Hexagonal HfAgNiAl from first principles

HfAgNiAl was modelled from HfPdNiAl (P63mc) by replacing Pd by Ag.

How was it computed?
We optimised the atoms and lattice with plane-wave r2SCAN, keeping the symmetry. For comparison we relaxed it with the hybrid HSE06.

Computing times, on virtual CPUs of a shared AMD EPYC server
Method | k-points | One run
r2SCAN | 10×10×4 | 78 s on 1 CPU
r2SCAN+SOC | 10×10×4 | 92 s on 2 CPUs
HSE06 | 8×8×3 | 64 s on 4 CPUs
HSE12s | 8×8×3 | 91 s on 4 CPUs
One run is the wall time to compute the 8-atom cell from scratch, at fixed geometry with those k-points, plus any analysis of its bands, orbitals and charges, which differs between methods.

The properties listed below are for a state with no moment on Ni. The resistivity is only the part that phonons cause in a perfect, ordered crystal, by the Boltzmann equation with harmonic phonons and no thermal expansion. In tests, half of 74 compounds measured 1.1 to 2 times r2SCAN's value, or 1.2 to 2.1 times PBEsol's, in part from their defects. A quarter measured more, carbides often several times as much, and a few about a third less than was computed. Spin-orbit coupling is left out, and can matter with Hf: in tests with Ta, W, Re, Ir and Pt, leaving it out put the resistivity 4 to 36% low. The mean over directions is the inverse of the mean conductivity, and is near a polycrystal's value. HSE06 tends to make a metal's bands too wide and its moments too large, so a GGA is often nearer to measurement.

Where are the atoms?
The crystal is hexagonal (P63mc). Its primitive cell in JSON:
{"lattice_angstrom": [[4.2415, 0.0, 0.0], [-2.1207, 3.6732, 0.0], [0.0, 0.0, 8.2962]], "species": ["Al", "Al", "Ni", "Ni", "Ag", "Ag", "Hf", "Hf"], "fractional": [[0.0, 0.0, 0.2811], [0.0, 0.0, 0.7811], [0.3333, 0.6667, 0.3311], [0.6667, 0.3333, 0.8311], [0.3333, 0.6667, 0.658], [0.6667, 0.3333, 0.158], [0.3333, 0.6667, 0.9925], [0.6667, 0.3333, 0.4925]]}

What does the calculation predict?
Property | r2SCAN | HSE06
Formation energy (eV/atom) | −0.326 | −0.325
Volume per atom (Å³) | 16.16 | 16.25
Resistivity from phonons at 300 K (mean over directions), in μΩ cm | 41.4 | n/a

It has no band gap in r2SCAN, and the states at the Fermi level are mainly Hf d and Ni d. It has none in HSE06 or HSE12s either.

What is known of its stability?
At 0 K, r2SCAN finds no imaginary vibration in a supercell of 256 atoms.